Relaxed structures: RhSbS

Films of RhSbS with (001) faces were cut to different thicknesses. Each has the bulk's composition, and bare surfaces. The in-plane lattice was held at the bulk's, and all atoms relaxed.

The (001) surface of RhSbS (P213), 6.0 Å film, relaxed in HSE06 (VASP):
12
Lattice="6.0201 0 0 0 6.0201 0 0 0 17.4782" pbc="T T F"
Sb 0.715 3.707 6.516
S 3.743 2.193 6.666
Rh 1.636 1.442 7.289
Rh 4.468 4.337 7.506
Sb 5.271 0.72 7.892
S 2.227 5.179 7.886
Sb 2.261 2.29 9.586
S 5.237 3.851 9.592
Rh 1.458 4.693 9.972
Rh 4.646 1.568 10.189
S 0.733 0.817 10.812
Sb 3.725 5.323 10.962

The (001) surface of RhSbS (P213), 6.0 Å film, relaxed in PBEsol (GPAW):
12
Lattice="6.0155 0 0 0 6.0155 0 0 0 17.4782" pbc="T T F"
Sb 0.688 3.703 6.522
S 3.735 2.24 6.665
Rh 1.651 1.458 7.286
Rh 4.449 4.342 7.539
Sb 5.282 0.725 7.866
S 2.242 5.211 7.854
Sb 2.274 2.283 9.612
S 5.25 3.812 9.625
Rh 1.441 4.681 9.939
Rh 4.659 1.549 10.193
S 0.727 0.768 10.813
Sb 3.696 5.32 10.956

The (001) surface of RhSbS (P213), 6.0 Å film, relaxed in r2SCAN (VASP):
12
Lattice="6.0665 0 0 0 6.0665 0 0 0 17.4782" pbc="T T F"
Sb 0.713 3.74 6.494
S 3.762 2.236 6.649
Rh 1.649 1.478 7.29
Rh 4.511 4.379 7.509
Sb 5.314 0.734 7.858
S 2.252 5.232 7.864
Sb 2.28 2.3 9.62
S 5.285 3.868 9.614
Rh 1.478 4.721 9.969
Rh 4.682 1.555 10.188
S 0.728 0.798 10.829
Sb 3.746 5.36 10.985

The (001) surface of RhSbS (P213), 9.0 Å film, relaxed in HSE06 (VASP):
18
Lattice="6.0201 0 0 0 6.0201 0 0 0 20.4859" pbc="T T F"
Sb 0.613 3.719 6.498
S 3.669 2.227 6.667
Rh 1.548 1.458 7.276
Rh 4.394 4.371 7.53
S 2.143 5.213 7.843
Sb 5.188 0.776 7.952
Sb 2.242 2.276 9.534
S 5.259 3.838 9.539
Rh 1.417 4.61 10.159
Rh 4.604 1.6 10.327
S 0.761 0.828 10.947
Sb 3.778 5.286 10.952
Sb 0.832 3.786 12.534
S 3.877 2.203 12.643
Rh 1.626 1.36 12.956
Rh 4.472 4.468 13.21
S 2.351 5.238 13.819
Sb 5.407 0.709 13.988

The (001) surface of RhSbS (P213), 9.0 Å film, relaxed in PBEsol (GPAW):
18
Lattice="6.0155 0 0 0 6.0155 0 0 0 20.4859" pbc="T T F"
Sb 0.553 3.701 6.489
S 3.625 2.259 6.676
Rh 1.521 1.456 7.263
Rh 4.34 4.362 7.569
S 2.119 5.218 7.816
Sb 5.166 0.769 7.94
Sb 2.25 2.279 9.526
S 5.264 3.812 9.551
Rh 1.399 4.609 10.154
Rh 4.617 1.601 10.332
S 0.751 0.805 10.935
Sb 3.765 5.287 10.96
Sb 0.849 3.777 12.546
S 3.897 2.21 12.67
Rh 1.675 1.354 12.916
Rh 4.494 4.464 13.223
S 2.391 5.267 13.81
Sb 5.463 0.693 13.997

The (001) surface of RhSbS (P213), 9.0 Å film, relaxed in r2SCAN (VASP):
18
Lattice="6.0665 0 0 0 6.0665 0 0 0 20.4859" pbc="T T F"
Sb 0.618 3.744 6.461
S 3.696 2.26 6.644
Rh 1.563 1.484 7.258
Rh 4.443 4.405 7.519
S 2.176 5.257 7.796
Sb 5.238 0.782 7.918
Sb 2.262 2.289 9.535
S 5.305 3.857 9.535
Rh 1.427 4.629 10.17
Rh 4.639 1.596 10.316
S 0.762 0.823 10.951
Sb 3.805 5.322 10.951
Sb 0.829 3.815 12.568
S 3.891 2.224 12.69
Rh 1.623 1.372 12.967
Rh 4.504 4.517 13.228
S 2.37 5.293 13.842
Sb 5.449 0.71 14.025

The (001) surface of RhSbS (P213), 12.0 Å film, relaxed in HSE06 (VASP):
24
Lattice="6.0201 0 0 0 6.0201 0 0 0 23.4936" pbc="T T F"
Sb 0.674 3.676 6.491
S 3.716 2.162 6.641
Rh 1.595 1.403 7.266
Rh 4.445 4.317 7.494
Sb 5.231 0.721 7.945
S 2.183 5.157 7.876
Sb 2.271 2.227 9.524
S 5.276 3.802 9.522
Rh 1.456 4.579 10.156
Rh 4.627 1.556 10.311
S 0.826 0.787 10.933
Sb 3.82 5.23 10.958
Sb 0.81 3.8 12.536
S 3.836 2.223 12.561
Rh 1.617 1.454 13.182
Rh 4.466 4.451 13.338
Sb 5.282 0.783 13.97
S 2.266 5.229 13.972
Sb 2.221 2.289 15.549
S 5.193 3.874 15.618
Rh 1.435 4.713 16
Rh 4.605 1.607 16.228
S 0.706 0.849 16.852
Sb 3.684 5.355 17.003

The (001) surface of RhSbS (P213), 12.0 Å film, relaxed in PBEsol (GPAW):
24
Lattice="6.0155 0 0 0 6.0155 0 0 0 23.4936" pbc="T T F"
Sb 0.644 3.658 6.487
S 3.698 2.191 6.65
Rh 1.594 1.402 7.261
Rh 4.421 4.31 7.514
Sb 5.231 0.716 7.943
S 2.185 5.163 7.858
Sb 2.289 2.238 9.521
S 5.288 3.788 9.527
Rh 1.451 4.588 10.147
Rh 4.645 1.562 10.328
S 0.832 0.783 10.943
Sb 3.816 5.231 10.971
Sb 0.808 3.792 12.523
S 3.839 2.225 12.551
Rh 1.637 1.445 13.166
Rh 4.459 4.435 13.347
Sb 5.297 0.77 13.973
S 2.28 5.235 13.967
Sb 2.224 2.291 15.551
S 5.192 3.861 15.636
Rh 1.413 4.714 15.979
Rh 4.602 1.605 16.232
S 0.69 0.817 16.844
Sb 3.652 5.365 17.007

The (001) surface of RhSbS (P213), 12.0 Å film, relaxed in r2SCAN (VASP):
24
Lattice="6.0665 0 0 0 6.0665 0 0 0 23.4936" pbc="T T F"
Sb 0.676 3.704 6.444
S 3.74 2.196 6.606
Rh 1.607 1.433 7.239
Rh 4.493 4.354 7.468
S 2.211 5.203 7.825
Sb 5.277 0.731 7.903
Sb 2.286 2.244 9.514
S 5.316 3.829 9.506
Rh 1.469 4.607 10.15
Rh 4.655 1.558 10.293
S 0.827 0.791 10.93
Sb 3.844 5.27 10.955
Sb 0.81 3.829 12.538
S 3.86 2.243 12.564
Rh 1.622 1.476 13.201
Rh 4.502 4.493 13.344
Sb 5.319 0.789 13.98
S 2.283 5.271 13.988
Sb 2.243 2.302 15.591
S 5.244 3.897 15.669
Rh 1.46 4.746 16.026
Rh 4.64 1.601 16.255
S 0.706 0.837 16.887
Sb 3.71 5.396 17.05
